Pt5Se3S (P1)

Pt5Se3S was derived from Pt5Se4 (P21/c) by replacing 25% of the Se by S in an ordered pattern.

r2SCAN: meta-GGA DFT (our DFT code), gave the structure
HSE06: hybrid DFT (our DFT code), at the r2SCAN geometry
PBEsol: plane-wave DFT (our DFT code), relaxed for itself

Computing times, on virtual CPUs of a shared AMD EPYC server
Method | k-points | One run
r2SCAN (our DFT code) | 5×7×3 | 3.6 min on 4 CPUs
r2SCAN (VASP) | 5×7×3 | not given
PBEsol (our DFT code) | 5×7×3 | 3.2 min on 2 CPUs
HSE06 (our DFT code) | 5×7×3 | 4.3 min on 12 CPUs
One run is the wall time to compute the 18-atom cell from scratch, at fixed geometry with those k-points, plus any analysis of its bands, orbitals and charges, which differs between methods.

The formation energy's elemental references include the S8 molecule. HSE06 tends to make a metal's bands too wide and its moments too large, so a GGA is often nearer to measurement. The density of states is a broadened average over interpolated bands, and can be 20% or more from the value at the Fermi level itself. The k-mesh alone can make changes of about 3% in the density of states, so its trend here is hardly resolved.

The crystal is triclinic (P1). Its primitive cell in extended XYZ format, in Å:
18
Lattice="6.5662 0.0035 -0.002 0.0025 4.6113 0.0051 -2.2344 0.0104 10.8793" pbc="T T T"
S -1.321 2.93 9.399
S 2.386 2.124 3.9
Se 5.704 1.646 1.487
Se 4.528 0.611 6.94
Se -0.259 4.005 3.93
Se 1.313 0.222 9.3
Se 3.04 4.457 1.573
Se 1.931 2.495 7.025
Pt 5.429 2.313 5.446
Pt -2.173 4.561 10.847
Pt 1.096 3.03 1.922
Pt 3.334 1.606 9.014
Pt 4.296 0.794 3.567
Pt -0.05 3.875 7.345
Pt 1.056 0.797 5.447
Pt 3.233 3.803 5.388
Pt 2.186 3.1 10.864
Pt -0.072 1.581 10.87

At 0 K, the machine-learned potential PET-MAD-S 1.6 finds no imaginary vibration in a supercell of 72 atoms. Its r2SCAN energy of mixing from Pt5Se4 and Pt5S4 in the P21/c structure is +5 meV/atom.

Property | r2SCAN | HSE06 | PBEsol
Formation energy (eV/atom) | −0.384 | n/a | −0.335
Volume per atom (Å³) | 18.30 | n/a | 17.88
Density of states within 0.4 eV of E_F (states/eV per atom) | 0.30 | 0.24 | 0.32

It has no band gap in r2SCAN. It has none in HSE06 either.